Relaxed structures: Ga9NAs8

Biaxial strain was applied to Ga9NAs8 in the (10-10) plane. Positive strain is tensile. Indices refer to the conventional cell of the ordered crystal (P31m). The atoms and the rest of the lattice relaxed, so that the only stress is the imposed one.

Ga9NAs8 (P31m), relaxed in r2SCAN+rVV10:
{"group": "P31m", "cell": {"a": 6.756, "c": 9.555}, "sites": [["As", "2b", "1/3", "2/3", 0.7842], ["As", "3c", 0, 0.331, 0.4595], ["As", "3c", 0, 0.6738, 0.1132], ["Ga", "1a", 0, 0, 0.9998], ["Ga", "2b", "1/3", "2/3", 0.0349], ["Ga", "3c", 0, 0.286, 0.7154], ["Ga", "3c", 0, 0.6707, 0.3686], ["N", "1a", 0, 0, 0.7859]]}

Ga9NAs8 (P31m), +0.8% biaxial strain in the (10-10) plane, relaxed in r2SCAN:
{"group": "Cm", "cell": {"a": 6.834, "b": 11.69, "c": 9.666, "beta": 90.0}, "sites": [["As", "2a", 0.1689, 0.5, 0.4596], ["As", "2a", 0.3255, 0, 0.1135], ["As", "4b", 0.1649, 0.1655, 0.4595], ["As", "4b", 0.3359, 0.3368, 0.1133], ["As", "4b", 0.4995, 0.1664, 0.7852], ["Ga", "2a", 0.0002, 0, 0.9994], ["Ga", "2a", 0.2145, 0.5, 0.7152], ["Ga", "2a", 0.33, 0, 0.3684], ["Ga", "4b", 0.0007, 0.3334, 0.0346], ["Ga", "4b", 0.1431, 0.1433, 0.7152], ["Ga", "4b", 0.3364, 0.3355, 0.3682], ["N", "2a", 0.4999, 0.5, 0.7859]]}

Ga9NAs8 (P31m), +0.8% biaxial strain in the (10-10) plane, relaxed in PBEsol:
{"group": "Cm", "cell": {"a": 6.823, "b": 11.667, "c": 9.656, "beta": 90.0}, "sites": [["As", "2a", 0.1683, 0.5, 0.4601], ["As", "2a", 0.3248, 0, 0.1135], ["As", "4b", 0.1652, 0.1658, 0.4599], ["As", "4b", 0.3361, 0.3371, 0.1133], ["As", "4b", 0.4994, 0.1663, 0.7848], ["Ga", "2a", 0.0002, 0, 0.9986], ["Ga", "2a", 0.2152, 0.5, 0.7154], ["Ga", "2a", 0.3297, 0, 0.3683], ["Ga", "4b", 0.0007, 0.3335, 0.0346], ["Ga", "4b", 0.1429, 0.1431, 0.7154], ["Ga", "4b", 0.3367, 0.3357, 0.3681], ["N", "2a", 0.4999, 0.5, 0.7858]]}

Ga9NAs8 (P31m), +0.8% biaxial strain in the (10-10) plane, relaxed in r2SCAN+rVV10:
{"group": "Cm", "cell": {"a": 6.81, "b": 11.647, "c": 9.632, "beta": 90.0}, "sites": [["As", "2a", 0.1687, 0.5, 0.4598], ["As", "2a", 0.3251, 0, 0.1135], ["As", "4b", 0.165, 0.1655, 0.4596], ["As", "4b", 0.336, 0.337, 0.1134], ["As", "4b", 0.4994, 0.1664, 0.7849], ["Ga", "2a", 0.0002, 0, 0.9992], ["Ga", "2a", 0.2147, 0.5, 0.7153], ["Ga", "2a", 0.3301, 0, 0.3683], ["Ga", "4b", 0.0007, 0.3334, 0.0347], ["Ga", "4b", 0.1431, 0.1433, 0.7152], ["Ga", "4b", 0.3364, 0.3355, 0.3682], ["N", "2a", 0.4999, 0.5, 0.7859]]}

Ga9NAs8 (P31m), +1.6% biaxial strain in the (10-10) plane, relaxed in r2SCAN:
{"group": "Cm", "cell": {"a": 6.889, "b": 11.647, "c": 9.743, "beta": 90.0}, "sites": [["As", "2a", 0.1687, 0.5, 0.4597], ["As", "2a", 0.325, 0, 0.1137], ["As", "4b", 0.1644, 0.1655, 0.4595], ["As", "4b", 0.3354, 0.3368, 0.1135], ["As", "4b", 0.4991, 0.1662, 0.7858], ["Ga", "2a", 0.0004, 0, 0.9992], ["Ga", "2a", 0.2151, 0.5, 0.715], ["Ga", "2a", 0.3305, 0, 0.3681], ["Ga", "4b", 0.0013, 0.3335, 0.0345], ["Ga", "4b", 0.143, 0.1435, 0.7149], ["Ga", "4b", 0.337, 0.3355, 0.368], ["N", "2a", 0.4999, 0.5, 0.7859]]}

Ga9NAs8 (P31m), +1.6% biaxial strain in the (10-10) plane, relaxed in PBEsol:
{"group": "Cm", "cell": {"a": 6.877, "b": 11.62, "c": 9.732, "beta": 90.0}, "sites": [["As", "2a", 0.1681, 0.5, 0.4603], ["As", "2a", 0.3242, 0, 0.1137], ["As", "4b", 0.1646, 0.1658, 0.4599], ["As", "4b", 0.3355, 0.3371, 0.1134], ["As", "4b", 0.499, 0.166, 0.7855], ["Ga", "2a", 0.0004, 0, 0.9983], ["Ga", "2a", 0.2159, 0.5, 0.7152], ["Ga", "2a", 0.3303, 0, 0.3681], ["Ga", "4b", 0.0013, 0.3335, 0.0344], ["Ga", "4b", 0.1429, 0.1433, 0.7151], ["Ga", "4b", 0.3374, 0.3358, 0.3679], ["N", "2a", 0.4998, 0.5, 0.7858]]}

Ga9NAs8 (P31m), +1.6% biaxial strain in the (10-10) plane, relaxed in r2SCAN+rVV10:
{"group": "Cm", "cell": {"a": 6.864, "b": 11.602, "c": 9.708, "beta": 90.0}, "sites": [["As", "2a", 0.1685, 0.5, 0.4599], ["As", "2a", 0.3245, 0, 0.1137], ["As", "4b", 0.1645, 0.1656, 0.4597], ["As", "4b", 0.3354, 0.337, 0.1135], ["As", "4b", 0.499, 0.1662, 0.7856], ["Ga", "2a", 0.0004, 0, 0.9989], ["Ga", "2a", 0.2153, 0.5, 0.7151], ["Ga", "2a", 0.3306, 0, 0.3681], ["Ga", "4b", 0.0012, 0.3335, 0.0345], ["Ga", "4b", 0.1431, 0.1435, 0.715], ["Ga", "4b", 0.3371, 0.3355, 0.3679], ["N", "2a", 0.4998, 0.5, 0.7859]]}

Ga9NAs8 (P31m), +2.4% biaxial strain in the (10-10) plane, relaxed in r2SCAN:
{"group": "Cm", "cell": {"a": 6.943, "b": 11.607, "c": 9.819, "beta": 90.0}, "sites": [["As", "2a", 0.1685, 0.5, 0.5401], ["As", "2a", 0.3246, 0, 0.8862], ["As", "4b", 0.1639, 0.1655, 0.5405], ["As", "4b", 0.3349, 0.3368, 0.8865], ["As", "4b", 0.4988, 0.166, 0.2136], ["Ga", "2a", 0.0006, 0, 0.001], ["Ga", "2a", 0.2156, 0.5, 0.2851], ["Ga", "2a", 0.3309, 0, 0.632], ["Ga", "4b", 0.0018, 0.3335, 0.9657], ["Ga", "4b", 0.1429, 0.1436, 0.2852], ["Ga", "4b", 0.3376, 0.3356, 0.6322], ["N", "2a", 0.4999, 0.5, 0.2142]]}

Ga9NAs8 (P31m), +2.4% biaxial strain in the (10-10) plane, relaxed in PBEsol:
{"group": "Cm", "cell": {"a": 6.931, "b": 11.577, "c": 9.809, "beta": 90.0}, "sites": [["As", "2a", 0.1679, 0.5, 0.5396], ["As", "2a", 0.3238, 0, 0.8861], ["As", "4b", 0.1641, 0.1658, 0.54], ["As", "4b", 0.335, 0.3371, 0.8865], ["As", "4b", 0.4987, 0.1658, 0.2139], ["Ga", "2a", 0.0006, 0, 0.002], ["Ga", "2a", 0.2165, 0.5, 0.2849], ["Ga", "2a", 0.3307, 0, 0.6321], ["Ga", "4b", 0.0019, 0.3336, 0.9658], ["Ga", "4b", 0.1428, 0.1435, 0.2851], ["Ga", "4b", 0.338, 0.3358, 0.6324], ["N", "2a", 0.4998, 0.5, 0.2142]]}

Ga9NAs8 (P31m), +2.4% biaxial strain in the (10-10) plane, relaxed in r2SCAN+rVV10:
{"group": "Cm", "cell": {"a": 6.918, "b": 11.56, "c": 9.784, "beta": 90.0}, "sites": [["As", "2a", 0.1683, 0.5, 0.5399], ["As", "2a", 0.3241, 0, 0.8861], ["As", "4b", 0.164, 0.1656, 0.5403], ["As", "4b", 0.3349, 0.3369, 0.8864], ["As", "4b", 0.4987, 0.1659, 0.2138], ["Ga", "2a", 0.0006, 0, 0.0013], ["Ga", "2a", 0.2158, 0.5, 0.2851], ["Ga", "2a", 0.3311, 0, 0.6321], ["Ga", "4b", 0.0018, 0.3336, 0.9657], ["Ga", "4b", 0.1429, 0.1436, 0.2852], ["Ga", "4b", 0.3378, 0.3356, 0.6323], ["N", "2a", 0.4998, 0.5, 0.2142]]}

Ga9NAs8 (P31m), +2.4% biaxial strain in the (10-10) plane, other dimensions held, relaxed in r2SCAN:
{"group": "Cm", "cell": {"a": 6.943, "b": 11.744, "c": 9.819, "beta": 90.0}, "sites": [["As", "2a", 0.169, 0.5, 0.5405], ["As", "2a", 0.3256, 0, 0.8865], ["As", "4b", 0.1643, 0.1653, 0.5408], ["As", "4b", 0.3353, 0.3366, 0.8867], ["As", "4b", 0.4993, 0.1662, 0.2138], ["Ga", "2a", 0.0004, 0, 0.0006], ["Ga", "2a", 0.2152, 0.5, 0.285], ["Ga", "2a", 0.3302, 0, 0.6318], ["Ga", "4b", 0.0013, 0.3335, 0.9656], ["Ga", "4b", 0.1427, 0.1433, 0.285], ["Ga", "4b", 0.337, 0.3356, 0.6319], ["N", "2a", 0.5, 0.5, 0.2141]]}

Ga9NAs8 (P31m), +2.4% biaxial strain in the (10-10) plane, other dimensions held, relaxed in PBEsol:
{"group": "Cm", "cell": {"a": 6.931, "b": 11.724, "c": 9.809, "beta": 90.0}, "sites": [["As", "2a", 0.1685, 0.5, 0.5401], ["As", "2a", 0.325, 0, 0.8865], ["As", "4b", 0.1645, 0.1656, 0.5404], ["As", "4b", 0.3355, 0.3368, 0.8868], ["As", "4b", 0.4992, 0.1661, 0.2141], ["Ga", "2a", 0.0004, 0, 0.0014], ["Ga", "2a", 0.2159, 0.5, 0.2848], ["Ga", "2a", 0.33, 0, 0.6319], ["Ga", "4b", 0.0013, 0.3335, 0.9656], ["Ga", "4b", 0.1426, 0.1431, 0.2848], ["Ga", "4b", 0.3372, 0.3358, 0.632], ["N", "2a", 0.4999, 0.5, 0.2141]]}

Ga9NAs8 (P31m), +2.4% biaxial strain in the (10-10) plane, other dimensions held, relaxed in r2SCAN+rVV10:
{"group": "Cm", "cell": {"a": 6.918, "b": 11.701, "c": 9.784, "beta": 90.0}, "sites": [["As", "2a", 0.1688, 0.5, 0.5404], ["As", "2a", 0.3252, 0, 0.8865], ["As", "4b", 0.1644, 0.1654, 0.5406], ["As", "4b", 0.3354, 0.3367, 0.8867], ["As", "4b", 0.4992, 0.1662, 0.214], ["Ga", "2a", 0.0004, 0, 0.0009], ["Ga", "2a", 0.2153, 0.5, 0.2849], ["Ga", "2a", 0.3303, 0, 0.6318], ["Ga", "4b", 0.0012, 0.3335, 0.9655], ["Ga", "4b", 0.1428, 0.1433, 0.285], ["Ga", "4b", 0.337, 0.3356, 0.632], ["N", "2a", 0.4999, 0.5, 0.2141]]}
